Relaxed structures: Mg3Zn3S4Se2

In Mg3Zn3S4Se2, one Se atom in 6 (next to 2 Mg and 2 Zn) was replaced by P, As or Sb. All runs used one cell of 36 atoms, in which the atoms and the lattice relaxed.

Mg3Zn3S4Se2 (Cm), relaxed in HSE06:
{"group": "Cm", "cell": {"a": 14.718, "b": 3.988, "c": 9.481, "beta": 104.96}, "sites": [["Mg", "2a", 0.05, 0.5, 0.1148], ["Mg", "2a", 0.2215, 0, 0.4334], ["Mg", "2a", 0.4424, 0.5, 0.3942], ["S", "2a", 0.0144, 0, 0.6607], ["S", "2a", 0.0663, 0, 0.2653], ["S", "2a", 0.3478, 0, 0.3091], ["S", "2a", 0.4025, 0, 0.9245], ["Se", "2a", 0.1841, 0.5, 0.9865], ["Se", "2a", 0.2377, 0.5, 0.6034], ["Zn", "2a", 0.1067, 0.5, 0.7232], ["Zn", "2a", 0.2841, 0, 0.0514], ["Zn", "2a", 0.3925, 0.5, 0.7836]]}

Mg3Zn3S4Se2 (Cm), relaxed in PBEsol:
{"group": "Cm", "cell": {"a": 14.609, "b": 3.952, "c": 9.419, "beta": 104.89}, "sites": [["Mg", "2a", 0.0495, 0.5, 0.1138], ["Mg", "2a", 0.2217, 0, 0.4334], ["Mg", "2a", 0.442, 0.5, 0.3958], ["S", "2a", 0.0153, 0, 0.6635], ["S", "2a", 0.0659, 0, 0.266], ["S", "2a", 0.3469, 0, 0.3057], ["S", "2a", 0.4015, 0, 0.9223], ["Se", "2a", 0.1847, 0.5, 0.9858], ["Se", "2a", 0.2383, 0.5, 0.6059], ["Zn", "2a", 0.107, 0.5, 0.7241], ["Zn", "2a", 0.2843, 0, 0.0496], ["Zn", "2a", 0.3929, 0.5, 0.784]]}

P substituting for Se (next to 2 Mg and 2 Zn) in Mg3Zn3S4Se2 (Cm), 1 in 6, spin-polarized, relaxed in HSE06:
36
Lattice="-7.3833 5.9086 -0.0409 7.3833 5.9086 0.0409 2.4988 0 -9.1953" pbc="T T T"
Zn 6.579 3.953 -8.708
Zn -0.833 5.909 -8.729
Zn 6.579 7.864 -8.708
Mg 2.915 5.909 -8.176
Mg 2.965 1.963 -8.13
Mg 2.965 9.854 -8.13
S 2.79 3.953 -6.752
S -4.538 5.909 -6.751
S 2.79 7.865 -6.752
S -0.504 1.959 -6.383
S -0.552 5.909 -6.357
S -0.504 9.859 -6.383
Mg 0.657 3.945 -5.556
Mg 0.657 7.873 -5.556
Mg 8.08 5.909 -5.515
Mg 4.699 4.042 -5.286
Mg 4.699 7.775 -5.286
Mg -2.695 5.909 -5.178
Se -2.878 3.828 -3.672
Se -2.878 7.989 -3.672
P 4.492 5.909 -3.515
S -6.308 5.909 -3.156
S 1.046 3.948 -3.116
S 1.046 7.869 -3.116
Zn 2.265 1.984 -2.534
Zn 2.337 5.909 -2.549
Zn 2.265 9.833 -2.534
Zn -1.048 3.918 -1.996
Zn 6.295 5.909 -2
Zn -1.048 7.899 -1.996
S -1.234 1.961 -0.677
S -1.288 5.909 -0.72
S -1.234 9.856 -0.677
Se -4.636 3.929 -0.158
Se -4.636 7.888 -0.158
Se 2.722 5.909 -0.095

P substituting for Se (next to 2 Mg and 2 Zn) in Mg3Zn3S4Se2 (Cm), 1 in 6, spin-polarized, relaxed in PBEsol:
36
Lattice="-7.3261 5.8458 -0.0432 7.3261 5.8458 0.0432 2.4762 0 -9.1421" pbc="T T T"
Zn 6.533 3.914 -8.674
Zn -0.827 5.846 -8.69
Zn 6.533 7.778 -8.674
Mg 2.937 1.939 -8.087
Mg 2.886 5.846 -8.143
Mg 2.937 9.753 -8.087
S 2.759 3.911 -6.707
S -4.51 5.846 -6.698
S 2.759 7.781 -6.707
S -0.506 1.941 -6.382
S -0.506 9.75 -6.382
S -0.559 5.846 -6.349
Mg 0.642 3.903 -5.507
Mg 8 5.846 -5.464
Mg 0.642 7.788 -5.507
Mg 4.665 4.022 -5.25
Mg 4.665 7.67 -5.25
Mg -2.674 5.846 -5.139
Se -2.857 3.775 -3.622
Se -2.857 7.917 -3.622
P 4.462 5.846 -3.488
S 1.042 3.913 -3.07
S -6.259 5.846 -3.114
S 1.042 7.779 -3.07
Zn 2.246 1.964 -2.51
Zn 2.343 5.846 -2.544
Zn 2.246 9.727 -2.51
Zn -1.035 3.875 -1.977
Zn 6.235 5.846 -2.001
Zn -1.035 7.816 -1.977
S -1.23 1.933 -0.692
S -1.294 5.846 -0.735
S -1.23 9.758 -0.692
Se -4.59 3.886 -0.167
Se -4.59 7.806 -0.167
Se 2.711 5.846 -0.11

P substituting for Se (next to 2 Mg and 2 Zn) in Mg3Zn3S4Se2 (Cm), 1 in 6, spin-polarized, relaxed in r2SCAN:
36
Lattice="-7.361 5.88 -0.0366 7.361 5.88 0.0366 2.4965 0 -9.1707" pbc="T T T"
Zn 6.569 3.936 -8.695
Zn -0.821 5.88 -8.71
Zn 6.569 7.824 -8.695
Mg 2.915 5.88 -8.164
Mg 2.966 1.952 -8.115
Mg 2.966 9.808 -8.115
S 2.785 3.933 -6.735
S -4.52 5.88 -6.726
S 2.785 7.827 -6.735
S -0.504 1.95 -6.377
S -0.504 9.81 -6.377
S -0.552 5.88 -6.35
Mg 0.659 3.925 -5.538
Mg 8.057 5.88 -5.5
Mg 0.659 7.835 -5.538
Mg 4.689 4.025 -5.268
Mg 4.689 7.735 -5.268
Mg -2.683 5.88 -5.155
Se -2.872 3.809 -3.644
Se -2.872 7.951 -3.644
P 4.478 5.88 -3.502
S 1.044 3.932 -3.095
S -6.293 5.88 -3.13
S 1.044 7.828 -3.095
Zn 2.256 1.974 -2.523
Zn 2.345 5.88 -2.549
Zn 2.256 9.786 -2.523
Zn -1.042 3.899 -1.986
Zn 6.261 5.88 -2.005
Zn -1.042 7.861 -1.986
S -1.233 1.949 -0.681
S -1.29 5.88 -0.724
S -1.233 9.811 -0.681
Se -4.614 3.91 -0.159
Se -4.614 7.85 -0.159
Se 2.721 5.88 -0.103

As substituting for Se (next to 2 Mg and 2 Zn) in Mg3Zn3S4Se2 (Cm), 1 in 6, spin-polarized, relaxed in HSE06:
36
Lattice="-7.4041 5.9136 -0.0423 7.4041 5.9136 0.0423 2.5041 0 -9.2115" pbc="T T T"
Zn 6.598 3.958 -8.727
Zn -0.836 5.914 -8.744
Zn 6.598 7.869 -8.727
Mg 2.914 5.914 -8.189
Mg 2.974 1.962 -8.142
Mg 2.974 9.865 -8.142
S 2.791 3.952 -6.771
S -4.551 5.914 -6.759
S 2.791 7.875 -6.771
S -0.491 1.966 -6.405
S -0.557 5.914 -6.367
S -0.491 9.862 -6.405
Mg 0.662 3.952 -5.566
Mg 0.662 7.876 -5.566
Mg 8.099 5.914 -5.519
Mg 4.723 4.013 -5.338
Mg 4.723 7.814 -5.338
Mg -2.705 5.914 -5.185
Se -2.889 3.83 -3.682
Se -2.889 7.997 -3.682
As 4.502 5.914 -3.519
S -6.306 5.914 -3.161
S 1.03 3.942 -3.119
S 1.03 7.885 -3.119
Zn 2.278 1.991 -2.537
Zn 2.275 5.914 -2.528
Zn 2.278 9.836 -2.537
Zn -1.063 3.917 -1.999
Zn 6.366 5.914 -1.964
Zn -1.063 7.91 -1.999
S -1.233 1.967 -0.667
S -1.296 5.914 -0.722
S -1.233 9.86 -0.667
Se -4.647 3.932 -0.159
Se -4.647 7.895 -0.159
Se 2.722 5.914 -0.079

As substituting for Se (next to 2 Mg and 2 Zn) in Mg3Zn3S4Se2 (Cm), 1 in 6, spin-polarized, relaxed in PBEsol:
36
Lattice="-7.3493 5.8514 -0.0459 7.3493 5.8514 0.0459 2.4808 0 -9.1558" pbc="T T T"
Zn 6.554 3.918 -8.69
Zn -0.832 5.851 -8.703
Zn 6.554 7.785 -8.69
Mg 2.882 5.851 -8.159
Mg 2.945 1.937 -8.095
Mg 2.945 9.766 -8.095
S 2.755 3.913 -6.727
S -4.526 5.851 -6.702
S 2.755 7.79 -6.727
S -0.49 1.948 -6.404
S -0.569 5.851 -6.356
S -0.49 9.754 -6.404
Mg 0.644 3.913 -5.515
Mg 8.019 5.851 -5.464
Mg 0.644 7.79 -5.515
Mg 4.688 3.99 -5.31
Mg 4.688 7.713 -5.31
Mg -2.687 5.851 -5.138
Se -2.87 3.771 -3.632
Se -2.87 7.932 -3.632
As 4.476 5.851 -3.491
S 1.026 3.905 -3.071
S -6.256 5.851 -3.118
S 1.026 7.798 -3.071
Zn 2.259 1.972 -2.51
Zn 2.279 5.851 -2.514
Zn 2.259 9.731 -2.51
Zn -1.051 3.874 -1.982
Zn 6.317 5.851 -1.961
Zn -1.051 7.829 -1.982
S -1.228 1.941 -0.681
S -1.304 5.851 -0.741
S -1.228 9.762 -0.681
Se -4.603 3.889 -0.166
Se -4.603 7.814 -0.166
Se 2.714 5.851 -0.091

As substituting for Se (next to 2 Mg and 2 Zn) in Mg3Zn3S4Se2 (Cm), 1 in 6, spin-polarized, relaxed in r2SCAN:
36
Lattice="-7.3827 5.8857 -0.0374 7.3827 5.8857 0.0374 2.5029 0 -9.1867" pbc="T T T"
Zn 6.591 3.94 -8.715
Zn -0.824 5.886 -8.723
Zn 6.591 7.831 -8.715
Mg 2.914 5.886 -8.179
Mg 2.978 1.95 -8.127
Mg 2.978 9.821 -8.127
S 2.785 3.934 -6.755
S 2.785 7.838 -6.755
S -4.533 5.886 -6.732
S -0.491 1.957 -6.398
S -0.558 5.886 -6.358
S -0.491 9.815 -6.398
Mg 0.664 3.933 -5.547
Mg 8.078 5.886 -5.506
Mg 0.664 7.838 -5.547
Mg 4.712 4 -5.322
Mg 4.712 7.771 -5.322
Mg -2.693 5.886 -5.157
Se -2.884 3.807 -3.655
Se -2.884 7.965 -3.655
As 4.487 5.886 -3.509
S 1.028 3.926 -3.097
S -6.29 5.886 -3.135
S 1.028 7.846 -3.097
Zn 2.27 1.982 -2.525
Zn 2.283 5.886 -2.52
Zn 2.27 9.79 -2.525
Zn -1.057 3.897 -1.99
Zn 6.339 5.886 -1.972
Zn -1.057 7.874 -1.99
S -1.232 1.955 -0.671
S -1.299 5.886 -0.728
S -1.232 9.817 -0.671
Se -4.626 3.913 -0.158
Se -4.626 7.859 -0.158
Se 2.722 5.886 -0.086

Sb substituting for Se (next to 2 Mg and 2 Zn) in Mg3Zn3S4Se2 (Cm), 1 in 6, spin-polarized, relaxed in HSE06:
36
Lattice="-7.4499 5.9277 -0.0434 7.4499 5.9277 0.0434 2.5183 0 -9.2437" pbc="T T T"
Zn 6.645 3.971 -8.766
Zn -0.841 5.928 -8.772
Zn 6.645 7.884 -8.766
Mg 2.992 1.958 -8.169
Mg 2.913 5.928 -8.212
Mg 2.992 9.897 -8.169
S 2.792 3.95 -6.813
S -4.578 5.928 -6.772
S 2.792 7.905 -6.813
S -0.457 1.984 -6.448
S -0.564 5.928 -6.382
S -0.457 9.871 -6.448
Mg 0.677 3.97 -5.578
Mg 0.677 7.885 -5.578
Mg 4.776 3.933 -5.463
Mg 8.143 5.928 -5.527
Mg 4.776 7.922 -5.463
Mg -2.724 5.928 -5.192
Se -2.914 3.838 -3.7
Se -2.914 8.017 -3.7
Sb 4.516 5.928 -3.542
S -6.302 5.928 -3.165
S 0.997 3.932 -3.116
S 0.997 7.923 -3.116
Zn 2.301 2.006 -2.54
Zn 2.168 5.928 -2.475
Zn 2.301 9.85 -2.54
Zn -1.093 3.915 -2.003
Zn -1.093 7.94 -2.003
Zn 6.502 5.928 -1.917
S -1.313 5.928 -0.726
S -1.232 1.977 -0.648
S -1.232 9.878 -0.648
Se -4.672 3.939 -0.154
Se -4.672 7.917 -0.154
Se 2.723 5.928 -0.038

Sb substituting for Se (next to 2 Mg and 2 Zn) in Mg3Zn3S4Se2 (Cm), 1 in 6, spin-polarized, relaxed in PBEsol:
36
Lattice="-7.3974 5.8662 -0.048 7.3974 5.8662 0.048 2.4945 0 -9.1829" pbc="T T T"
Zn 6.602 3.93 -8.723
Zn -0.838 5.866 -8.724
Zn 6.602 7.802 -8.723
Mg 2.88 5.866 -8.182
Mg 2.96 1.93 -8.118
Mg 2.96 9.802 -8.118
S 2.754 3.913 -6.769
S 2.754 7.819 -6.769
S -4.558 5.866 -6.708
S -0.449 1.968 -6.443
S -0.579 5.866 -6.365
S -0.449 9.765 -6.443
Mg 0.66 3.934 -5.522
Mg 8.061 5.866 -5.463
Mg 0.66 7.798 -5.522
Mg 4.744 3.901 -5.443
Mg 4.744 7.831 -5.443
Mg -2.71 5.866 -5.139
Se -2.897 3.777 -3.65
Se -2.897 7.956 -3.65
Sb 4.491 5.866 -3.518
S 0.994 3.896 -3.065
S -6.252 5.866 -3.118
S 0.994 7.837 -3.065
Zn 2.284 1.988 -2.508
Zn 2.169 5.866 -2.457
Zn 2.284 9.744 -2.508
Zn -1.084 3.873 -1.985
Zn -1.084 7.859 -1.985
Zn 6.456 5.866 -1.909
S -1.229 1.952 -0.664
S -1.324 5.866 -0.746
S -1.229 9.781 -0.664
Se -4.629 3.897 -0.158
Se -4.629 7.836 -0.158
Se 2.718 5.866 -0.047

Sb substituting for Se (next to 2 Mg and 2 Zn) in Mg3Zn3S4Se2 (Cm), 1 in 6, spin-polarized, relaxed in r2SCAN:
36
Lattice="-7.4295 5.9026 -0.0392 7.4295 5.9026 0.0392 2.5165 0 -9.2174" pbc="T T T"
Zn -0.828 5.903 -8.75
Zn 6.637 3.955 -8.75
Zn 6.637 7.85 -8.75
Mg 2.994 1.947 -8.155
Mg 2.913 5.903 -8.199
Mg 2.994 9.858 -8.155
S 2.786 3.932 -6.797
S 2.786 7.873 -6.797
S -4.561 5.903 -6.746
S -0.455 1.977 -6.439
S -0.563 5.903 -6.372
S -0.455 9.828 -6.439
Mg 0.68 3.953 -5.558
Mg 0.68 7.852 -5.558
Mg 8.122 5.903 -5.512
Mg 4.766 3.91 -5.447
Mg 4.766 7.895 -5.447
Mg -2.712 5.903 -5.169
Se -2.91 3.823 -3.672
Se -2.91 7.983 -3.672
Sb 4.502 5.903 -3.537
S 0.995 3.917 -3.093
S -6.287 5.903 -3.138
S 0.995 7.889 -3.093
Zn 2.292 1.996 -2.527
Zn 2.173 5.903 -2.467
Zn 2.292 9.809 -2.527
Zn -1.09 3.898 -1.992
Zn -1.09 7.907 -1.992
Zn 6.475 5.903 -1.922
S -1.233 1.967 -0.653
S -1.316 5.903 -0.731
S -1.233 9.838 -0.653
Se -4.65 3.922 -0.153
Se -4.65 7.883 -0.153
Se 2.723 5.903 -0.042
